Relaxed structures: Bi2SbGaTe6

Sheets with different numbers of (001) layers were taken from layered Bi2SbGaTe6, stacked as in the bulk. Indices refer to the conventional cell of the ordered crystal (Pm). Each sheet stands free in vacuum, and its atoms and in-plane lattice relaxed.

A sheet of Bi2SbGaTe6 (Pm), 1 layer, relaxed in r2SCAN+rVV10:
10
Lattice="7.4093 0 0 0 4.212 0 0 0 20.665" pbc="T T F"
Te 6.111 2.106 6.555
Te 2.33 0 6.697
Bi 4.888 0 8.304
Bi 1.175 2.106 8.521
Te 3.651 2.106 10.411
Te 7.212 0 10.687
Sb 2.519 0 12.366
Ga 6.464 2.106 12.667
Te 5.103 0 13.868
Te 1.299 2.106 14.128

A sheet of Bi2SbGaTe6 (Pm), 1 layer, relaxed in rVV10:
10
Lattice="7.5305 0 0 0 4.3051 0 0 0 20.665" pbc="T T F"
Te 6.22 2.153 6.479
Te 2.345 0 6.63
Bi 4.961 0 8.226
Bi 1.19 2.153 8.506
Te 3.724 2.153 10.4
Te 7.326 0 10.672
Sb 2.557 0 12.372
Ga 6.565 2.153 12.766
Te 5.174 0 13.955
Te 1.355 2.153 14.197

A sheet of Bi2SbGaTe6 (Pm), 2 layers, relaxed in r2SCAN+rVV10:
20
Lattice="7.4187 0 0 0 4.2252 0 0 0 30.8815" pbc="T T F"
Te 6.147 2.113 6.482
Te 2.364 0 6.616
Bi 4.925 0 8.226
Bi 1.205 2.113 8.432
Te 3.685 2.113 10.33
Te 7.254 0 10.59
Sb 2.554 0 12.272
Ga 6.494 2.113 12.569
Te 5.136 0 13.778
Te 1.327 2.113 14.035
Te 3.957 2.113 16.85
Te 0.147 0 17.012
Bi 2.723 0 18.596
Bi 6.427 2.113 18.853
Te 1.488 2.113 20.712
Te 5.048 0 20.992
Sb 0.348 0 22.665
Ga 4.298 2.113 22.971
Te 2.936 0 24.167
Te 6.55 2.113 24.424

A sheet of Bi2SbGaTe6 (Pm), 2 layers, relaxed in rVV10:
20
Lattice="7.5599 0 0 0 4.3323 0 0 0 30.8815" pbc="T T F"
Te 6.26 2.166 6.465
Te 2.379 0 6.603
Bi 5.002 0 8.207
Bi 1.213 2.166 8.46
Te 3.755 2.166 10.371
Te 7.378 0 10.612
Sb 2.587 0 12.325
Ga 6.594 2.166 12.688
Te 5.202 0 13.902
Te 1.368 2.166 14.144
Te 4.046 2.166 16.724
Te 0.151 0 16.908
Bi 2.785 0 18.489
Bi 6.559 2.166 18.798
Te 1.535 2.166 20.654
Te 5.16 0 20.928
Sb 0.366 0 22.639
Ga 4.384 2.166 23.01
Te 2.994 0 24.199
Te 6.719 2.166 24.445
